Relaxed structures: CaB12Sn

In CaB12Sn, one B atom in 48 was replaced by C, N or Al. All runs used one cell of 56 atoms, in which the atoms and the lattice relaxed.

CaB12Sn (Fm-3m), relaxed in r2SCAN+rVV10:
{"group": "Fm-3m", "cell": {"a": 8.322}, "sites": [["B", "48g", 0.1011, 0.25, 0.25], ["Ca", "4a", 0, 0, 0], ["Sn", "4b", 0, 0, 0.5]]}

CaB12Sn (Fm-3m), relaxed in HSE06:
{"group": "Fm-3m", "cell": {"a": 8.322}, "sites": [["B", "48g", 0.1013, 0.25, 0.25], ["Ca", "4a", 0, 0, 0], ["Sn", "4b", 0, 0, 0.5]]}

CaB12Sn (Fm-3m), relaxed in HSE12:
{"group": "Fm-3m", "cell": {"a": 8.315}, "sites": [["B", "48g", 0.1014, 0.25, 0.25], ["Ca", "4a", 0, 0, 0], ["Sn", "4b", 0, 0, 0.5]]}

C substituting for B in CaB12Sn (Fm-3m), 1 in 48, relaxed in r2SCAN:
{"group": "Cmm2", "cell": {"a": 11.793, "b": 11.798, "c": 8.284}, "sites": [["B", "2a", 0, 0, 0.0904], ["B", "2a", 0, 0, 0.3947], ["B", "2a", 0, 0, 0.6031], ["B", "2b", 0, 0.5, 0.1059], ["B", "2b", 0, 0.5, 0.4043], ["B", "2b", 0, 0.5, 0.6055], ["B", "2b", 0, 0.5, 0.9035], ["B", "4c", 0.25, 0.25, 0.1053], ["B", "4c", 0.25, 0.25, 0.4043], ["B", "4c", 0.25, 0.25, 0.6067], ["B", "4c", 0.25, 0.25, 0.905], ["B", "8f", 0.0737, 0.4243, 0.7532], ["B", "8f", 0.0739, 0.074, 0.7542], ["B", "8f", 0.0744, 0.4251, 0.2546], ["B", "8f", 0.0752, 0.074, 0.2435], ["B", "8f", 0.175, 0.1757, 0.7574], ["B", "8f", 0.1753, 0.3239, 0.7551], ["B", "8f", 0.1756, 0.1754, 0.2519], ["B", "8f", 0.176, 0.3247, 0.2535], ["C", "2a", 0, 0, 0.8933], ["Ca", "4d", 0.2474, 0.5, 0.4978], ["Ca", "4e", 0, 0.2513, 0.9972], ["Sn", "4d", 0.2245, 0.5, 0.9795], ["Sn", "4e", 0, 0.2448, 0.4569]]}

C substituting for B in CaB12Sn (Fm-3m), 1 in 48, relaxed in PBEsol:
{"group": "Cmm2", "cell": {"a": 11.757, "b": 11.757, "c": 8.252}, "sites": [["B", "2a", 0, 0, 0.0972], ["B", "2a", 0, 0, 0.3952], ["B", "2a", 0, 0, 0.5963], ["B", "2a", 0, 0, 0.8951], ["B", "2b", 0, 0.5, 0.3985], ["B", "2b", 0, 0.5, 0.6066], ["B", "2b", 0, 0.5, 0.9115], ["B", "4c", 0.25, 0.25, 0.0958], ["B", "4c", 0.25, 0.25, 0.3943], ["B", "4c", 0.25, 0.25, 0.5965], ["B", "4c", 0.25, 0.25, 0.8957], ["B", "8f", 0.0741, 0.4259, 0.2466], ["B", "8f", 0.0743, 0.4249, 0.7578], ["B", "8f", 0.075, 0.0745, 0.746], ["B", "8f", 0.0755, 0.0739, 0.2472], ["B", "8f", 0.1752, 0.1759, 0.7471], ["B", "8f", 0.1754, 0.3247, 0.7486], ["B", "8f", 0.1755, 0.325, 0.2434], ["B", "8f", 0.1759, 0.1752, 0.2456], ["C", "2b", 0, 0.5, 0.108], ["Ca", "4d", 0.2463, 0, 0.0009], ["Ca", "4e", 0, 0.2469, 0.501], ["Sn", "4d", 0.2459, 0.5, 0.5348], ["Sn", "4e", 0, 0.2272, 0.0126]]}

C substituting for B in CaB12Sn (Fm-3m), 1 in 48, relaxed in r2SCAN+rVV10:
{"group": "Cmm2", "cell": {"a": 11.776, "b": 11.782, "c": 8.271}, "sites": [["B", "2a", 0, 0, 0.09], ["B", "2a", 0, 0, 0.3945], ["B", "2a", 0, 0, 0.6027], ["B", "2b", 0, 0.5, 0.1056], ["B", "2b", 0, 0.5, 0.4042], ["B", "2b", 0, 0.5, 0.6053], ["B", "2b", 0, 0.5, 0.9034], ["B", "4c", 0.25, 0.25, 0.105], ["B", "4c", 0.25, 0.25, 0.4041], ["B", "4c", 0.25, 0.25, 0.6064], ["B", "4c", 0.25, 0.25, 0.9049], ["B", "8f", 0.0738, 0.4243, 0.7531], ["B", "8f", 0.074, 0.0741, 0.754], ["B", "8f", 0.0745, 0.4251, 0.2545], ["B", "8f", 0.0752, 0.0741, 0.2432], ["B", "8f", 0.175, 0.1756, 0.7572], ["B", "8f", 0.1752, 0.324, 0.7549], ["B", "8f", 0.1755, 0.1754, 0.2518], ["B", "8f", 0.1759, 0.3247, 0.2534], ["C", "2a", 0, 0, 0.8931], ["Ca", "4d", 0.2476, 0.5, 0.4984], ["Ca", "4e", 0, 0.2513, 0.9976], ["Sn", "4d", 0.2251, 0.5, 0.9815], ["Sn", "4e", 0, 0.2452, 0.4589]]}

C substituting for B in CaB12Sn (Fm-3m), 1 in 48, relaxed in HSE06:
{"group": "Cmm2", "cell": {"a": 11.775, "b": 11.781, "c": 8.269}, "sites": [["B", "2a", 0, 0, 0.0897], ["B", "2a", 0, 0, 0.394], ["B", "2a", 0, 0, 0.6029], ["B", "2b", 0, 0.5, 0.1056], ["B", "2b", 0, 0.5, 0.4037], ["B", "2b", 0, 0.5, 0.6054], ["B", "2b", 0, 0.5, 0.9029], ["B", "4c", 0.25, 0.25, 0.105], ["B", "4c", 0.25, 0.25, 0.4037], ["B", "4c", 0.25, 0.25, 0.6065], ["B", "4c", 0.25, 0.25, 0.9044], ["B", "8f", 0.0737, 0.4245, 0.7531], ["B", "8f", 0.0738, 0.0739, 0.7541], ["B", "8f", 0.0743, 0.4252, 0.2542], ["B", "8f", 0.075, 0.0741, 0.243], ["B", "8f", 0.1752, 0.1757, 0.7571], ["B", "8f", 0.1754, 0.3239, 0.7547], ["B", "8f", 0.1756, 0.1755, 0.2516], ["B", "8f", 0.176, 0.3245, 0.2532], ["C", "2a", 0, 0, 0.8924], ["Ca", "4d", 0.2478, 0.5, 0.4985], ["Ca", "4e", 0, 0.2523, 0.9981], ["Sn", "4d", 0.2267, 0.5, 0.9838], ["Sn", "4e", 0, 0.2461, 0.4598]]}

N substituting for B in CaB12Sn (Fm-3m), 1 in 48, relaxed in r2SCAN:
{"group": "Cmm2", "cell": {"a": 11.784, "b": 11.841, "c": 8.257}, "sites": [["B", "2a", 0, 0, 0.0872], ["B", "2a", 0, 0, 0.3909], ["B", "2a", 0, 0, 0.6027], ["B", "2b", 0, 0.5, 0.1074], ["B", "2b", 0, 0.5, 0.4057], ["B", "2b", 0, 0.5, 0.6067], ["B", "2b", 0, 0.5, 0.9048], ["B", "4c", 0.25, 0.25, 0.1065], ["B", "4c", 0.25, 0.25, 0.4057], ["B", "4c", 0.25, 0.25, 0.6081], ["B", "4c", 0.25, 0.25, 0.907], ["B", "8f", 0.0739, 0.4243, 0.7542], ["B", "8f", 0.0745, 0.0747, 0.7512], ["B", "8f", 0.0748, 0.4252, 0.2558], ["B", "8f", 0.0755, 0.0744, 0.2399], ["B", "8f", 0.1748, 0.1761, 0.7604], ["B", "8f", 0.1753, 0.3242, 0.7566], ["B", "8f", 0.1753, 0.1757, 0.252], ["B", "8f", 0.176, 0.3247, 0.2545], ["Ca", "4d", 0.2437, 0.5, 0.4969], ["Ca", "4e", 0, 0.2608, 0.0038], ["N", "2a", 0, 0, 0.8908], ["Sn", "4d", 0.221, 0.5, 0.9766], ["Sn", "4e", 0, 0.2494, 0.448]]}

N substituting for B in CaB12Sn (Fm-3m), 1 in 48, relaxed in PBEsol:
{"group": "Cmm2", "cell": {"a": 11.733, "b": 11.809, "c": 8.224}, "sites": [["B", "2a", 0, 0, 0.0839], ["B", "2a", 0, 0, 0.3893], ["B", "2a", 0, 0, 0.6007], ["B", "2b", 0, 0.5, 0.1063], ["B", "2b", 0, 0.5, 0.4053], ["B", "2b", 0, 0.5, 0.606], ["B", "2b", 0, 0.5, 0.9043], ["B", "4c", 0.25, 0.25, 0.1056], ["B", "4c", 0.25, 0.25, 0.405], ["B", "4c", 0.25, 0.25, 0.6071], ["B", "4c", 0.25, 0.25, 0.9062], ["B", "8f", 0.0743, 0.4245, 0.7539], ["B", "8f", 0.0746, 0.0747, 0.7503], ["B", "8f", 0.075, 0.4253, 0.2552], ["B", "8f", 0.0754, 0.0744, 0.238], ["B", "8f", 0.1747, 0.1759, 0.7596], ["B", "8f", 0.175, 0.1757, 0.2515], ["B", "8f", 0.1752, 0.3243, 0.7561], ["B", "8f", 0.176, 0.3248, 0.2539], ["Ca", "4d", 0.2432, 0.5, 0.4983], ["Ca", "4e", 0, 0.2635, 0.0054], ["N", "2a", 0, 0, 0.8891], ["Sn", "4d", 0.2228, 0.5, 0.985], ["Sn", "4e", 0, 0.2514, 0.4577]]}

N substituting for B in CaB12Sn (Fm-3m), 1 in 48, relaxed in r2SCAN+rVV10:
{"group": "Cmm2", "cell": {"a": 11.765, "b": 11.825, "c": 8.244}, "sites": [["B", "2a", 0, 0, 0.0865], ["B", "2a", 0, 0, 0.3907], ["B", "2a", 0, 0, 0.6021], ["B", "2b", 0, 0.5, 0.1071], ["B", "2b", 0, 0.5, 0.4057], ["B", "2b", 0, 0.5, 0.6065], ["B", "2b", 0, 0.5, 0.9048], ["B", "4c", 0.25, 0.25, 0.1063], ["B", "4c", 0.25, 0.25, 0.4056], ["B", "4c", 0.25, 0.25, 0.6079], ["B", "4c", 0.25, 0.25, 0.9069], ["B", "8f", 0.074, 0.4243, 0.7541], ["B", "8f", 0.0745, 0.0748, 0.751], ["B", "8f", 0.0749, 0.4252, 0.2556], ["B", "8f", 0.0755, 0.0745, 0.2395], ["B", "8f", 0.1747, 0.176, 0.7603], ["B", "8f", 0.1752, 0.1756, 0.252], ["B", "8f", 0.1753, 0.3242, 0.7565], ["B", "8f", 0.176, 0.3248, 0.2544], ["Ca", "4d", 0.2442, 0.5, 0.4975], ["Ca", "4e", 0, 0.2605, 0.0037], ["N", "2a", 0, 0, 0.8905], ["Sn", "4d", 0.2215, 0.5, 0.9782], ["Sn", "4e", 0, 0.2499, 0.4501]]}

N substituting for B in CaB12Sn (Fm-3m), 1 in 48, relaxed in HSE06:
{"group": "Cmm2", "cell": {"a": 11.76, "b": 11.821, "c": 8.241}, "sites": [["B", "2a", 0, 0, 0.0855], ["B", "2a", 0, 0, 0.3897], ["B", "2a", 0, 0, 0.6021], ["B", "2b", 0, 0.5, 0.107], ["B", "2b", 0, 0.5, 0.4056], ["B", "2b", 0, 0.5, 0.6067], ["B", "2b", 0, 0.5, 0.9046], ["B", "4c", 0.25, 0.25, 0.1062], ["B", "4c", 0.25, 0.25, 0.4052], ["B", "4c", 0.25, 0.25, 0.6079], ["B", "4c", 0.25, 0.25, 0.9066], ["B", "8f", 0.074, 0.4246, 0.7541], ["B", "8f", 0.0744, 0.0744, 0.7512], ["B", "8f", 0.0747, 0.4254, 0.2554], ["B", "8f", 0.0753, 0.0744, 0.239], ["B", "8f", 0.1749, 0.176, 0.7602], ["B", "8f", 0.1753, 0.1757, 0.2516], ["B", "8f", 0.1753, 0.3241, 0.7564], ["B", "8f", 0.1761, 0.3246, 0.2542], ["Ca", "4d", 0.2443, 0.5, 0.4968], ["Ca", "4e", 0, 0.2615, 0.0058], ["N", "2a", 0, 0, 0.8891], ["Sn", "4d", 0.2223, 0.5, 0.9795], ["Sn", "4e", 0, 0.2522, 0.4524]]}

Al substituting for B in CaB12Sn (Fm-3m), 1 in 48, relaxed in r2SCAN:
56
Lattice="-0.0339 -0.0503 -8.3773 0.0063 -8.3699 -0.0503 -8.4854 0.0064 -0.0344" pbc="T T T"
Sn -8.288 -4.544 -8.119
Sn -4.301 -0.123 -8.093
B -2.221 -6.273 -7.663
B -6.4 -6.297 -7.605
B -6.371 -2.114 -7.597
B -2.133 -2.09 -7.586
B -5.107 -6.144 -6.46
B -3.475 -6.137 -6.471
B -6.042 -7.578 -6.401
B -2.377 -7.505 -6.384
B -1.14 -6.35 -6.375
B -2.167 -5 -6.381
B -7.627 -2.011 -6.356
B -6.441 -5.043 -6.347
B -6.444 -3.349 -6.342
B -2.086 -3.316 -6.347
B -5.111 -2.233 -6.34
B -3.401 -2.176 -6.329
B -0.886 -2.004 -6.347
B -6.238 -0.888 -6.34
B -2.262 -0.835 -6.334
Al -7.8 -6.724 -5.977
B -2.321 -6.27 -5.15
B -6.083 -6.243 -5.06
B -6.376 -2.097 -5.104
B -2.142 -2.082 -5.1
Sn -4.283 -4.496 -4.165
Ca -8.47 -4.099 -4.087
Ca -4.293 -0.071 -4.146
Sn -0.21 -0.354 -3.864
B -2.207 -6.261 -3.451
B -6.239 -6.257 -3.385
B -6.353 -2.08 -3.408
B -2.146 -2.091 -3.4
B -6.355 -7.496 -2.175
B -2.122 -7.495 -2.196
B -7.604 -6.25 -2.24
B -0.861 -6.247 -2.242
B -6.345 -5.005 -2.159
B -2.108 -5.011 -2.189
B -6.348 -3.31 -2.158
B -2.121 -3.317 -2.156
B -5.104 -2.058 -2.17
B -3.379 -2.065 -2.158
B -5.086 -6.263 -2.068
B -3.379 -6.267 -2.137
B -7.609 -2.081 -2.149
B -0.863 -2.107 -2.114
B -6.352 -0.82 -2.147
B -2.146 -0.824 -2.131
B -2.099 -6.249 -0.965
B -6.392 -6.256 -0.92
B -6.348 -2.068 -0.916
B -2.121 -2.068 -0.904
Ca -4.2 -4.153 -0.078
Ca -0.019 -0.145 -0.113

Al substituting for B in CaB12Sn (Fm-3m), 1 in 48, relaxed in PBEsol:
56
Lattice="-0.0318 -0.0383 -8.3511 -0.0043 -8.3286 -0.0383 -8.4444 -0.0044 -0.0324" pbc="T T T"
Sn -8.293 -4.496 -8.102
Sn -4.257 -0.099 -8.133
B -6.395 -6.264 -7.57
B -2.189 -6.243 -7.633
B -6.342 -2.095 -7.563
B -2.135 -2.073 -7.554
B -5.086 -6.058 -6.458
B -3.455 -6.06 -6.464
B -5.96 -7.523 -6.378
B -2.414 -7.467 -6.355
B -2.109 -4.975 -6.35
B -1.134 -6.368 -6.326
B -6.455 -5.015 -6.313
B -6.457 -3.326 -6.309
B -2.041 -3.297 -6.317
B -5.092 -2.242 -6.309
B -3.391 -2.194 -6.3
B -7.599 -1.961 -6.329
B -0.886 -1.953 -6.32
B -6.186 -0.867 -6.314
B -2.286 -0.828 -6.307
Al -7.756 -6.761 -5.907
B -2.332 -6.237 -5.125
B -6.353 -2.078 -5.077
B -2.134 -2.068 -5.072
B -6.023 -6.199 -5.041
Sn -4.249 -4.411 -4.156
Ca -8.42 -4.089 -4.071
Ca -4.266 -0.069 -4.133
Sn -0.164 -0.356 -3.833
B -6.202 -6.229 -3.372
B -2.22 -6.235 -3.433
B -6.331 -2.076 -3.389
B -2.134 -2.085 -3.38
B -6.339 -7.468 -2.162
B -2.12 -7.467 -2.182
B -7.581 -6.226 -2.244
B -0.866 -6.218 -2.249
B -2.116 -4.992 -2.176
B -5.082 -2.054 -2.156
B -3.375 -6.243 -2.105
B -6.321 -4.989 -2.144
B -6.32 -3.306 -2.142
B -2.123 -3.31 -2.139
B -7.583 -2.088 -2.126
B -3.372 -2.058 -2.146
B -0.865 -2.104 -2.097
B -6.331 -0.824 -2.132
B -2.135 -0.827 -2.119
B -5.072 -6.243 -2.037
B -2.076 -6.228 -0.954
B -6.397 -6.235 -0.906
B -6.321 -2.065 -0.9
B -2.123 -2.065 -0.89
Ca -4.192 -4.145 -0.075
Ca -0.019 -0.128 -0.117

Al substituting for B in CaB12Sn (Fm-3m), 1 in 48, relaxed in r2SCAN+rVV10:
56
Lattice="-0.0331 -0.0485 -8.3637 0.0025 -8.3548 -0.0484 -8.4671 0.0025 -0.0337" pbc="T T T"
Sn -8.283 -4.526 -8.111
Sn -4.285 -0.117 -8.094
B -2.21 -6.264 -7.65
B -6.397 -6.286 -7.591
B -6.358 -2.11 -7.583
B -2.131 -2.086 -7.572
B -5.098 -6.117 -6.457
B -3.468 -6.111 -6.467
B -6.013 -7.562 -6.391
B -2.39 -7.493 -6.371
B -1.137 -6.357 -6.356
B -2.146 -4.992 -6.369
B -6.445 -5.035 -6.334
B -6.444 -3.343 -6.328
B -2.069 -3.312 -6.334
B -5.101 -2.24 -6.327
B -3.395 -2.183 -6.316
B -7.614 -1.997 -6.344
B -0.885 -1.988 -6.335
B -6.216 -0.884 -6.328
B -2.269 -0.833 -6.322
Al -7.781 -6.736 -5.952
B -2.325 -6.26 -5.14
B -6.06 -6.23 -5.051
B -6.364 -2.093 -5.092
B -2.139 -2.079 -5.088
Sn -4.269 -4.476 -4.16
Ca -8.449 -4.098 -4.089
Ca -4.281 -0.077 -4.136
Sn -0.199 -0.357 -3.856
B -2.21 -6.253 -3.445
B -6.223 -6.247 -3.379
B -6.342 -2.078 -3.401
B -2.142 -2.09 -3.392
B -6.345 -7.486 -2.171
B -2.121 -7.486 -2.192
B -7.593 -6.241 -2.241
B -0.862 -6.238 -2.245
B -6.334 -4.998 -2.154
B -2.107 -5.004 -2.184
B -6.336 -3.309 -2.153
B -5.093 -2.058 -2.165
B -3.374 -2.063 -2.153
B -5.078 -6.255 -2.057
B -3.376 -6.258 -2.126
B -2.119 -3.315 -2.15
B -7.597 -2.082 -2.142
B -0.863 -2.106 -2.108
B -6.341 -0.821 -2.141
B -2.142 -0.824 -2.126
B -2.09 -6.242 -0.962
B -6.39 -6.247 -0.916
B -6.336 -2.067 -0.912
B -2.119 -2.067 -0.899
Ca -4.196 -4.149 -0.078
Ca -0.019 -0.131 -0.114
